Tetragonal Cs2PoBr5Cl from first principles

This crystal was derived from Cs2PoBr6 (Fm-3m) by replacing 16.7% of the Br by Cl in an ordered pattern.

We optimised the atoms and lattice with plane-wave r2SCAN in our DFT code, keeping the symmetry. We then ran the hybrid HSE06 (our DFT code) on the result. For comparison we relaxed it with PBEsol (our DFT code).

Computing times, on virtual CPUs of a shared AMD EPYC server
Method | k-points | One run
r2SCAN (our DFT code) | 4×4×4 | 60 s on 1 CPU
PBEsol (our DFT code) | 4×4×4 | 43 s on 1 CPU
r2SCAN+rVV10 (VASP) | 4×4×4 | not given
HSE06 (our DFT code) | 2×2×2 | 62 s on 1 CPU
One run is the wall time to compute the 9-atom cell from scratch, at fixed geometry with those k-points, plus any analysis of its bands, orbitals and charges, which differs between methods.

The formation energy's elemental references include the Br2 molecule. Spin-orbit coupling splits the 6p bands of Po by 2 eV or more, so the gaps, masses and densities of states of a method without it are rough.

The crystal is tetragonal (I4mm). Its primitive cell in POSCAR format:
Cs2PoBr5Cl
1.0
0 5.5448 5.5448
5.5408 0 5.5448
5.5408 5.5448 0
Cl Br Cs Po
1 5 2 1
Direct
0.7615 0.2385 0.2385
0.248 0.752 0.752
0.2489 0.7511 0.2515
0.7485 0.2515 0.7511
0.2489 0.2515 0.7511
0.7485 0.7511 0.2515
0.2487 0.2513 0.2513
0.7487 0.7513 0.7513
0.9983 0.0017 0.0017

Property | Method and value
Band gap (eV) | r2SCAN gives 2.95, HSE06 gives 3.37, PBEsol gives 2.52
Formation energy (eV/atom) | r2SCAN gives −1.478, PBEsol gives −1.336
Volume per atom (Å³) | r2SCAN gives 37.86, PBEsol gives 36.04
Bulk modulus (GPa) | PBEsol gives 11
Harmonic-mean electron mass (m_e) | r2SCAN gives 0.505, PBEsol gives 0.437
Harmonic-mean hole mass (m_e) | r2SCAN gives 1.78

In r2SCAN the gap is indirect; the valence edge is mainly Br p; the conduction edge is mainly Po p and Br p. The machine-learned potential PET-MAD-S 1.6+D3(BJ) has no result, as it shrinks the cell's volume by over 3%, and such a cell with this element isn't given.

At 0 K, r2SCAN finds a vibration that is very soft or unstable.